Relaxed structures: TiSi

In TiSi, every Ti atom was replaced by Sc, Nb or Hf. Each began in the structure of TiSi, and the atoms and the lattice relaxed within its symmetry.

TiSi (Pnma), relaxed in r2SCAN-L (VASP):
{"group": "Pnma", "cell": {"a": 6.516, "b": 3.631, "c": 4.982}, "sites": [["Si", "4c", 0.0442, 0.25, 0.6448], ["Ti", "4c", 0.176, 0.25, 0.1284]]}

ScSi (Pnma), relaxed in LDA (Quantum ESPRESSO):
{"group": "Pnma", "cell": {"a": 7.234, "b": 3.612, "c": 5.245}, "sites": [["Sc", "4c", 0.1806, 0.25, 0.1191], ["Si", "4c", 0.0396, 0.25, 0.6389]]}

NbSi (Pnma), relaxed in r2SCAN (VASP):
{"group": "Pnma", "cell": {"a": 6.512, "b": 3.753, "c": 5.02}, "sites": [["Nb", "4c", 0.1783, 0.25, 0.128], ["Si", "4c", 0.0433, 0.25, 0.6393]]}

NbSi (Pnma), relaxed in PBEsol (VASP):
{"group": "Pnma", "cell": {"a": 6.462, "b": 3.744, "c": 5.006}, "sites": [["Nb", "4c", 0.1778, 0.25, 0.1289], ["Si", "4c", 0.0437, 0.25, 0.641]]}

NbSi (Pnma), relaxed in LDA (Quantum ESPRESSO):
{"group": "Pnma", "cell": {"a": 6.429, "b": 3.718, "c": 4.978}, "sites": [["Nb", "4c", 0.1777, 0.25, 0.1291], ["Si", "4c", 0.044, 0.25, 0.6412]]}

NbSi (Pnma), relaxed in r2SCAN-L (VASP):
{"group": "Pnma", "cell": {"a": 6.531, "b": 3.757, "c": 5.02}, "sites": [["Nb", "4c", 0.1783, 0.25, 0.1275], ["Si", "4c", 0.0435, 0.25, 0.6391]]}

HfSi (Pnma), relaxed in r2SCAN-L (VASP):
{"group": "Pnma", "cell": {"a": 6.868, "b": 3.773, "c": 5.219}, "sites": [["Hf", "4c", 0.1756, 0.25, 0.1257], ["Si", "4c", 0.0431, 0.25, 0.6394]]}

HfSi (Pnma), held on the lattice of TiSi, relaxed in r2SCAN (VASP):
{"group": "Pnma", "cell": {"a": 6.51, "b": 3.633, "c": 4.992}, "sites": [["Hf", "4c", 0.1746, 0.25, 0.1258], ["Si", "4c", 0.0426, 0.25, 0.6379]]}

HfSi (Pnma), held on the lattice of TiSi, relaxed in LDA (Quantum ESPRESSO):
{"group": "Pnma", "cell": {"a": 6.404, "b": 3.589, "c": 4.927}, "sites": [["Hf", "4c", 0.1742, 0.25, 0.1261], ["Si", "4c", 0.043, 0.25, 0.6387]]}

HfSi (Pnma), held on the lattice of TiSi, relaxed in r2SCAN-L (VASP):
{"group": "Pnma", "cell": {"a": 6.516, "b": 3.631, "c": 4.982}, "sites": [["Hf", "4c", 0.1747, 0.25, 0.1256], ["Si", "4c", 0.0425, 0.25, 0.6378]]}
